Relaxed structures: MnIrB2P2

In MnIrB2P2, every Ir atom was replaced by Co, Ni or Rh. Each began in the structure of MnIrB2P2, and the atoms and the lattice relaxed within its symmetry.

MnNiB2P2 (P1), held on the lattice of MnIrB2P2, spin-polarized, relaxed in PBEsol:
6
Lattice="-0.122 -3.2184 -0.1293 -4.0964 -0.1817 -0.6629 -0.7338 -0.2351 -5.2862" pbc="T T T"
P -1.835 -0.311 -4.445
B -3.012 -1.896 -4.262
P -3.896 -1.89 -2.434
Ni -1.808 -1.603 -2.442
B -0.807 -0.083 -1.204
Mn -2.949 -0.178 -0.612
